Relaxed structures: TiAu4

Biaxial strain was applied to TiAu4 in the (110) plane. Positive strain is tensile. The atoms and the rest of the lattice relaxed, so that the only stress is the imposed one.

TiAu4 (I4/m), relaxed in LDA (GPAW):
{"group": "I4/m", "cell": {"a": 6.445, "c": 3.933}, "sites": [["Au", "8h", 0.1048, 0.7061, 0.5], ["Ti", "2a", 0, 0, 0]]}

TiAu4 (I4/m), relaxed in r2SCAN+D3(BJ)-ATM (our DFT code):
{"group": "I4/m", "cell": {"a": 6.514, "c": 3.962}, "sites": [["Au", "8h", 0.1054, 0.7066, 0.5], ["Ti", "2a", 0, 0, 0]]}

TiAu4 (I4/m), relaxed in mBEEF (VASP):
{"group": "I4/m", "cell": {"a": 6.479, "c": 3.923}, "sites": [["Au", "8h", 0.1061, 0.7066, 0.5], ["Ti", "2a", 0, 0, 0]]}

TiAu4 (I4/m), relaxed in AM05 (SIESTA):
{"group": "I4/m", "cell": {"a": 6.458, "c": 3.963}, "sites": [["Au", "8h", 0.1036, 0.7047, 0.5], ["Ti", "2a", 0, 0, 0]]}

TiAu4 (I4/m), +0.8% biaxial strain in the (110) plane, relaxed in r2SCAN (our DFT code):
{"group": "C2/m", "cell": {"a": 9.148, "b": 4.003, "c": 6.525, "beta": 134.47}, "sites": [["Au", "4i", 0.1053, 0.5, 0.3992], ["Au", "4i", 0.2076, 0, 0.8137], ["Ti", "2a", 0, 0, 0]]}

TiAu4 (I4/m), +0.8% biaxial strain in the (110) plane, relaxed in PBEsol (our DFT code):
{"group": "C2/m", "cell": {"a": 9.065, "b": 3.977, "c": 6.464, "beta": 134.47}, "sites": [["Au", "4i", 0.1059, 0.5, 0.8125], ["Au", "4i", 0.2054, 0, 0.6004], ["Ti", "2a", 0, 0, 0]]}

TiAu4 (I4/m), +0.8% biaxial strain in the (110) plane, relaxed in r2SCAN+D3(BJ)-ATM (our DFT code):
{"group": "C2/m", "cell": {"a": 9.122, "b": 3.993, "c": 6.509, "beta": 134.49}, "sites": [["Au", "4i", 0.1052, 0.5, 0.3993], ["Au", "4i", 0.2074, 0, 0.8134], ["Ti", "2a", 0, 0, 0]]}

TiAu4 (I4/m), +0.8% biaxial strain in the (110) plane, relaxed in mBEEF (VASP):
{"group": "C2/m", "cell": {"a": 9.07, "b": 3.954, "c": 6.464, "beta": 134.41}, "sites": [["Au", "4i", 0.1058, 0.5, 0.4001], ["Au", "4i", 0.2075, 0, 0.8142], ["Ti", "2a", 0, 0, 0]]}

TiAu4 (I4/m), +1.6% biaxial strain in the (110) plane, relaxed in r2SCAN (our DFT code):
{"group": "C2/m", "cell": {"a": 9.063, "b": 4.035, "c": 6.522, "beta": 133.97}, "sites": [["Au", "4i", 0.1067, 0.5, 0.8151], ["Au", "4i", 0.2054, 0, 0.6003], ["Ti", "2a", 0, 0, 0]]}

TiAu4 (I4/m), +1.6% biaxial strain in the (110) plane, relaxed in PBEsol (our DFT code):
{"group": "C2/m", "cell": {"a": 8.983, "b": 4.008, "c": 6.452, "beta": 133.89}, "sites": [["Au", "4i", 0.1064, 0.5, 0.8135], ["Au", "4i", 0.2049, 0, 0.6001], ["Ti", "2a", 0, 0, 0]]}

TiAu4 (I4/m), +1.6% biaxial strain in the (110) plane, relaxed in r2SCAN+D3(BJ)-ATM (our DFT code):
{"group": "C2/m", "cell": {"a": 9.037, "b": 4.025, "c": 6.499, "beta": 133.94}, "sites": [["Au", "4i", 0.1066, 0.5, 0.8147], ["Au", "4i", 0.2052, 0, 0.6002], ["Ti", "2a", 0, 0, 0]]}

TiAu4 (I4/m), +1.6% biaxial strain in the (110) plane, relaxed in mBEEF (VASP):
{"group": "C2/m", "cell": {"a": 8.983, "b": 3.985, "c": 6.458, "beta": 133.88}, "sites": [["Au", "4i", 0.1056, 0.5, 0.4006], ["Au", "4i", 0.2084, 0, 0.8156], ["Ti", "2a", 0, 0, 0]]}

TiAu4 (I4/m), +2.4% biaxial strain in the (110) plane, relaxed in r2SCAN (our DFT code):
{"group": "C2/m", "cell": {"a": 8.983, "b": 4.067, "c": 6.509, "beta": 133.38}, "sites": [["Au", "4i", 0.1073, 0.5, 0.8164], ["Au", "4i", 0.2049, 0, 0.5999], ["Ti", "2a", 0, 0, 0]]}

TiAu4 (I4/m), +2.4% biaxial strain in the (110) plane, relaxed in PBEsol (our DFT code):
{"group": "C2/m", "cell": {"a": 8.903, "b": 4.04, "c": 6.435, "beta": 133.26}, "sites": [["Au", "4i", 0.107, 0.5, 0.8145], ["Au", "4i", 0.2046, 0, 0.5999], ["Ti", "2a", 0, 0, 0]]}

TiAu4 (I4/m), +2.4% biaxial strain in the (110) plane, relaxed in LDA (GPAW):
{"group": "C2/m", "cell": {"a": 8.86, "b": 4.028, "c": 6.402, "beta": 133.21}, "sites": [["Au", "4i", 0.1067, 0.5, 0.8142], ["Au", "4i", 0.2044, 0, 0.6], ["Ti", "2a", 0, 0, 0]]}

TiAu4 (I4/m), +2.4% biaxial strain in the (110) plane, relaxed in r2SCAN+D3(BJ)-ATM (our DFT code):
{"group": "C2/m", "cell": {"a": 8.957, "b": 4.057, "c": 6.484, "beta": 133.33}, "sites": [["Au", "4i", 0.1072, 0.5, 0.8159], ["Au", "4i", 0.2047, 0, 0.5998], ["Ti", "2a", 0, 0, 0]]}

TiAu4 (I4/m), +2.4% biaxial strain in the (110) plane, relaxed in mBEEF (VASP):
{"group": "C2/m", "cell": {"a": 8.9, "b": 4.017, "c": 6.461, "beta": 133.45}, "sites": [["Au", "4i", 0.1053, 0.5, 0.4009], ["Au", "4i", 0.2091, 0, 0.8169], ["Ti", "2a", 0, 0, 0]]}

TiAu4 (I4/m), +2.4% biaxial strain in the (110) plane, relaxed in HSE06 (our DFT code):
{"group": "C2/m", "cell": {"a": 9.011, "b": 4.025, "c": 6.544, "beta": 133.5}, "sites": [["Au", "4i", 0.1044, 0.5, 0.399], ["Au", "4i", 0.2097, 0, 0.8169], ["Ti", "2a", 0, 0, 0]]}

TiAu4 (I4/m), +2.4% biaxial strain in the (110) plane, relaxed in AM05 (SIESTA):
{"group": "C2/m", "cell": {"a": 8.894, "b": 4.058, "c": 6.395, "beta": 133.03}, "sites": [["Au", "4i", 0.105, 0.5, 0.8104], ["Au", "4i", 0.204, 0, 0.6008], ["Ti", "2a", 0, 0, 0]]}

TiAu4 (I4/m), +2.4% biaxial strain in the (110) plane, other dimensions held, relaxed in r2SCAN (our DFT code):
{"group": "C2/m", "cell": {"a": 9.24, "b": 4.067, "c": 6.612, "beta": 134.32}, "sites": [["Au", "4i", 0.1057, 0.5, 0.3988], ["Au", "4i", 0.2093, 0, 0.8162], ["Ti", "2a", 0, 0, 0]]}

TiAu4 (I4/m), +2.4% biaxial strain in the (110) plane, other dimensions held, relaxed in PBEsol (our DFT code):
{"group": "C2/m", "cell": {"a": 9.153, "b": 4.04, "c": 6.55, "beta": 134.32}, "sites": [["Au", "4i", 0.1053, 0.5, 0.3994], ["Au", "4i", 0.2079, 0, 0.8144], ["Ti", "2a", 0, 0, 0]]}

TiAu4 (I4/m), +2.4% biaxial strain in the (110) plane, other dimensions held, relaxed in r2SCAN+D3(BJ)-ATM (our DFT code):
{"group": "C2/m", "cell": {"a": 9.213, "b": 4.057, "c": 6.593, "beta": 134.32}, "sites": [["Au", "4i", 0.1056, 0.5, 0.399], ["Au", "4i", 0.2089, 0, 0.8157], ["Ti", "2a", 0, 0, 0]]}

TiAu4 (I4/m), +2.4% biaxial strain in the (110) plane, other dimensions held, relaxed in mBEEF (VASP):
{"group": "C2/m", "cell": {"a": 9.162, "b": 4.017, "c": 6.557, "beta": 134.32}, "sites": [["Au", "4i", 0.1064, 0.5, 0.3996], ["Au", "4i", 0.2091, 0, 0.8167], ["Ti", "2a", 0, 0, 0]]}
